Relaxed structures: TiPd

A uniaxial stress strained TiPd along [100]. Positive strain is tensile. The atoms and the rest of the lattice relaxed, so that the only stress is the imposed one.

TiPd (Pmma), relaxed in r2SCAN:
{"group": "Pmma", "cell": {"a": 4.561, "b": 2.778, "c": 4.875}, "sites": [["Pd", "2f", 0.25, 0.5, 0.3123], ["Ti", "2e", 0.25, 0, 0.7959]]}

TiPd (Pmma), relaxed in HSE06:
{"group": "Pmma", "cell": {"a": 4.565, "b": 2.762, "c": 4.875}, "sites": [["Pd", "2f", 0.25, 0.5, 0.3121], ["Ti", "2e", 0.25, 0, 0.7941]]}

TiPd (Pmma), -1.2% uniaxial strain along [100], relaxed in r2SCAN:
{"group": "Pmma", "cell": {"a": 4.505, "b": 2.789, "c": 4.9}, "sites": [["Pd", "2f", 0.25, 0.5, 0.3131], ["Ti", "2e", 0.25, 0, 0.796]]}

TiPd (Pmma), -1.2% uniaxial strain along [100], relaxed in PBEsol:
{"group": "Pmma", "cell": {"a": 4.476, "b": 2.766, "c": 4.861}, "sites": [["Pd", "2f", 0.25, 0.5, 0.3139], ["Ti", "2e", 0.25, 0, 0.7987]]}

TiPd (Pmma), -1.2% uniaxial strain along [100], relaxed in HSE06:
{"group": "Pmma", "cell": {"a": 4.51, "b": 2.77, "c": 4.902}, "sites": [["Pd", "2f", 0.25, 0.5, 0.3132], ["Ti", "2e", 0.25, 0, 0.7944]]}

TiPd (Pmma), -2.4% uniaxial strain along [100], relaxed in r2SCAN:
{"group": "Pmma", "cell": {"a": 4.451, "b": 2.801, "c": 4.922}, "sites": [["Pd", "2f", 0.25, 0.5, 0.314], ["Ti", "2e", 0.25, 0, 0.7963]]}

TiPd (Pmma), -2.4% uniaxial strain along [100], relaxed in PBEsol:
{"group": "Pmma", "cell": {"a": 4.422, "b": 2.778, "c": 4.883}, "sites": [["Pd", "2f", 0.25, 0.5, 0.3146], ["Ti", "2e", 0.25, 0, 0.7991]]}

TiPd (Pmma), -2.4% uniaxial strain along [100], relaxed in HSE06:
{"group": "Pmma", "cell": {"a": 4.455, "b": 2.779, "c": 4.93}, "sites": [["Pd", "2f", 0.25, 0.5, 0.3144], ["Ti", "2e", 0.25, 0, 0.7948]]}

TiPd (Pmma), -3.6% uniaxial strain along [100], relaxed in r2SCAN:
{"group": "Pmma", "cell": {"a": 4.396, "b": 2.814, "c": 4.946}, "sites": [["Pd", "2f", 0.25, 0.5, 0.3148], ["Ti", "2e", 0.25, 0, 0.7967]]}

TiPd (Pmma), -3.6% uniaxial strain along [100], relaxed in PBEsol:
{"group": "Pmma", "cell": {"a": 4.367, "b": 2.791, "c": 4.905}, "sites": [["Pd", "2f", 0.25, 0.5, 0.3154], ["Ti", "2e", 0.25, 0, 0.7997]]}

TiPd (Pmma), -3.6% uniaxial strain along [100], relaxed in HSE06:
{"group": "Pmma", "cell": {"a": 4.4, "b": 2.791, "c": 4.955}, "sites": [["Pd", "2f", 0.25, 0.5, 0.3154], ["Ti", "2e", 0.25, 0, 0.7952]]}

TiPd (Pmma), -3.6% uniaxial strain along [100], other dimensions held, relaxed in r2SCAN:
{"group": "Pmma", "cell": {"a": 4.396, "b": 2.778, "c": 4.875}, "sites": [["Pd", "2f", 0.25, 0.5, 0.3141], ["Ti", "2e", 0.25, 0, 0.7984]]}

TiPd (Pmma), -3.6% uniaxial strain along [100], other dimensions held, relaxed in PBEsol:
{"group": "Pmma", "cell": {"a": 4.367, "b": 2.754, "c": 4.839}, "sites": [["Pd", "2f", 0.25, 0.5, 0.3149], ["Ti", "2e", 0.25, 0, 0.8014]]}

TiPd (Pmma), -3.6% uniaxial strain along [100], other dimensions held, relaxed in HSE06:
{"group": "Pmma", "cell": {"a": 4.4, "b": 2.762, "c": 4.874}, "sites": [["Pd", "2f", 0.25, 0.5, 0.3145], ["Ti", "2e", 0.25, 0, 0.7967]]}
